Relaxed structures: BaAu4As2

Films of BaAu4As2 were cut with (010) or (100) faces. Each has the bulk's composition, and bare surfaces. Indices refer to the conventional cell of the ordered crystal (C2/m). The in-plane lattice was held at the bulk's, and all atoms relaxed.

BaAu4As2 (C2/m), relaxed in PBEsol:
{"group": "C2/m", "cell": {"a": 8.776, "b": 6.612, "c": 6.165, "beta": 114.55}, "sites": [["As", "4i", 0.0895, 0.5, 0.8015], ["Au", "4h", 0, 0.2103, 0.5], ["Au", "4i", 0.2085, 0.5, 0.2746], ["Ba", "2a", 0, 0, 0]]}

BaAu4As2 (C2/m), relaxed in r2SCAN+SOC:
{"group": "C2/m", "cell": {"a": 9.103, "b": 6.728, "c": 6.415, "beta": 118.75}, "sites": [["As", "4i", 0.0742, 0.5, 0.7836], ["Au", "4h", 0, 0.2058, 0.5], ["Au", "4i", 0.2086, 0.5, 0.2619], ["Ba", "2a", 0, 0, 0]]}

The (010) surface of BaAu4As2 (C2/m), 13.2 Å film, relaxed in r2SCAN:
28
Lattice="8.2728 0.1394 0 -1.7342 6.1794 0 0 0 25.702" pbc="T T F"
Au 4.136 0.07 6.596
As -0.053 2.13 7.56
As 6.592 4.188 7.56
Au 6.449 0.644 7.845
Au 0.089 5.675 7.845
Ba 3.269 3.159 8.122
Au 4.136 0.07 9.304
Au -0.867 3.09 9.805
Ba 0 0 11.052
Au 5.084 2.831 11.124
Au 1.455 3.488 11.124
As 3.098 1.358 11.227
As 3.441 4.961 11.227
Au -0.867 3.09 12.551
Au 4.136 0.07 13.151
As 0.172 1.801 14.475
As 6.367 4.517 14.475
Au 6.458 0.468 14.578
Au 0.08 5.851 14.578
Ba 3.269 3.159 14.65
Au 4.136 0.07 15.897
Au -0.867 3.09 16.398
Ba 0 0 17.58
Au 5.093 2.655 17.857
Au 1.446 3.664 17.857
As 3.323 1.029 18.142
As 3.216 5.29 18.142
Au -0.867 3.09 19.106

The (010) surface of BaAu4As2 (C2/m), 13.2 Å film, relaxed in PBEsol (doubtful: this method may have relaxed the cell to another structure than the given one):
28
Lattice="8.3701 -0.0005 0 -1.854 5.8794 0 0 0 25.702" pbc="T T F"
Au 4.185 0 6.8
As 0.229 1.684 7.701
As 6.287 4.195 7.701
Au 6.567 0.356 8.015
Au -0.051 5.523 8.015
Ba 3.258 2.939 8.133
Au 4.185 0 9.509
Au -0.927 2.94 9.598
Ba 0 0 11.043
Au 5.16 2.587 10.994
Au 1.356 3.292 10.994
As 3.08 1.31 11.373
As 3.436 4.569 11.373
Au -0.927 2.94 12.443
Au 4.185 0 13.259
As 0.178 1.629 14.329
As 6.338 4.249 14.329
Au 6.468 0.352 14.708
Ba 3.258 2.939 14.659
Au 0.048 5.527 14.708
Au 4.185 0 16.104
Au -0.927 2.94 16.193
Ba 0 0 17.569
Au 5.061 2.583 17.687
Au 1.455 3.296 17.687
As 3.029 1.256 18
As 3.487 4.623 18
Au -0.927 2.94 18.902

The (100) surface of BaAu4As2 (C2/m), 12.0 Å film, relaxed in r2SCAN:
21
Lattice="6.4149 0 0 0 6.7489 0 0 0 24.3098" pbc="T T F"
Au 2.092 0 6.625
As 6.175 0 7.44
Au 4.935 2.026 8.234
Au 4.935 4.723 8.234
Ba 1.705 3.374 8.269
As 3.338 0 8.678
Au 0.822 0 9.737
Au 4.626 3.374 10.547
As 2.071 3.374 11.501
Ba 3.797 0 12.155
Au 0.589 1.37 12.155
Au 0.589 5.379 12.155
As 5.522 3.374 12.809
Au 2.968 3.374 13.763
Au 0.356 0 14.573
As 4.255 0 15.632
Ba 5.889 3.374 16.041
Au 2.658 2.026 16.076
Au 2.658 4.723 16.076
As 1.418 0 16.87
Au 5.502 0 17.685

The (100) surface of BaAu4As2 (C2/m), 12.0 Å film, relaxed in PBEsol:
21
Lattice="6.1648 0 0 0 6.6127 0 0 0 24.3098" pbc="T T F"
Au 2.198 0 6.644
As 6.015 0 7.436
Ba 1.989 3.306 7.945
Au 5.039 1.968 8.665
Au 5.039 4.644 8.665
As 3.333 0 8.791
Au 0.909 0 9.763
Au 4.456 3.306 10.95
As 1.795 3.306 11.083
Ba 3.649 0 12.155
Au 0.566 1.359 12.155
Au 0.566 5.253 12.155
As 5.502 3.306 13.227
Au 2.842 3.306 13.36
Au 0.223 0 14.547
As 3.964 0 15.519
Au 2.258 1.968 15.644
Au 2.258 4.644 15.644
Ba 5.308 3.306 16.365
As 1.283 0 16.874
Au 5.1 0 17.666

The (100) surface of BaAu4As2 (C2/m), 12.0 Å film, relaxed in r2SCAN+SOC:
21
Lattice="6.4111 0 0 0 6.7313 0 0 0 24.3098" pbc="T T F"
Au 2.071 0 6.667
As 6.16 0 7.462
Au 4.931 2.02 8.268
Ba 1.705 3.366 8.257
Au 4.931 4.711 8.268
As 3.342 0 8.695
Au 0.827 0 9.751
Au 4.621 3.366 10.57
As 2.057 3.366 11.488
Ba 3.794 0 12.155
Au 0.589 1.364 12.155
Au 0.589 5.367 12.155
As 5.532 3.366 12.822
Au 2.968 3.366 13.74
Au 0.35 0 14.559
As 4.247 0 15.615
Au 2.658 2.02 16.042
Au 2.658 4.711 16.042
Ba 5.884 3.366 16.053
As 1.429 0 16.848
Au 5.518 0 17.643
